Co10CuNi (Cm)

Co10CuNi was built from Co5Ni (Amm2) by replacing 50% of the Ni by Cu in an ordered pattern.

How was it computed?
The geometry is from r2SCAN (VASP, 500 eV cutoff) under symmetry constraints. Values from PBEsol (VASP) and the machine-learned potential MACE-MPA-0 follow a separate relaxation.

Computing times, on virtual CPUs of a shared Intel Xeon server
Method | k-points | One run
r2SCAN (VASP) | 8×8×5 | not given
PBEsol (VASP) | 8×8×5 | not given
OFR2 (VASP) | 8×8×5 | not given
rSCAN (GPAW) | 8×8×5 | 26 min on 8 CPUs
MACE-MPA-0 | n/a | under 1 s on 1 CPU
PBEsol+DMFT (w2dynamics) | 8×8×6 | not given
One run is the wall time to compute the 12-atom cell from scratch, at fixed geometry with those k-points, plus any analysis of its bands, orbitals and charges, which differs between methods. DMFT's k-points and times are for primitive cells, which can have fewer atoms, and one run covers its bands and all the iterations of its loop.

r2SCAN tends to overstate a metal's moments. Optical values are for the mean permittivity over polarisations, from direct transitions, broadened by 0.1 eV or more, and lack excitons, local fields and phonons. They have a k-mesh of their own (12×12×8), which can leave them a few per cent off. Free electrons have Gaussian fillings of 0.2 eV here, and an assumed damping of 0.1 eV. In tests on known metals, the reflectance of orange or red light was typically 5 points off, but up to 30 in coloured ones such as copper and gold. The spins were started parallel, and another order may lie lower.

Where are the atoms?
The crystal is monoclinic (Cm). Its primitive cell in fractional coordinates:
a, b, c = 4.714, 4.714, 6.591 Å; α, β, γ = 95.63°, 95.63°, 116.75°
Co 0.0011 0.9984 0.9988
Co 0.4984 0.5011 0.9988
Co 0.833 0.8329 0.3314
Co 0.3329 0.333 0.3314
Co 0.1643 0.1703 0.6682
Co 0.6703 0.6643 0.6682
Co 0.1954 0.6954 0.7834
Co 0.6965 0.1965 0.7841
Co 0.0256 0.5256 0.1137
Co 0.5309 0.0309 0.1142
Cu 0.362 0.862 0.4484
Ni 0.8613 0.3613 0.4464

What is known of its stability?
At 0 K, MACE-MPA-0 finds no imaginary vibration in a supercell of 48 atoms. In r2SCAN it is unstable against its elements.

What does the calculation predict?
Formation energy (eV/atom): r2SCAN gives 0.027, PBEsol gives 0.031, MACE-MPA-0 gives 0.036
Spin moment per atom (μB): r2SCAN gives 1.53, PBEsol gives 1.34
Volume per atom (Å³): r2SCAN gives 10.71, PBEsol gives 10.40, MACE-MPA-0 gives 10.98
Reflectance at 589 nm (%): r2SCAN gives 67.9, PBEsol gives 71.9
Refractive index at 589 nm: r2SCAN gives 3.29, PBEsol gives 3.06

It has no band gap in r2SCAN, and the states at the Fermi level are mainly Co d. Dynamical mean-field theory (PBEsol+DMFT in w2dynamics; U = 7.3 eV and J = 0.88 eV on Co d; U = 8.5 eV and J = 0.93 eV on Ni d) describes the paramagnet at 600 K. Such results depend on U and J. The paramagnet is a Fermi liquid. It has a mass enhancement of 2.3 and unscreened d moments of up to 0.9 μB.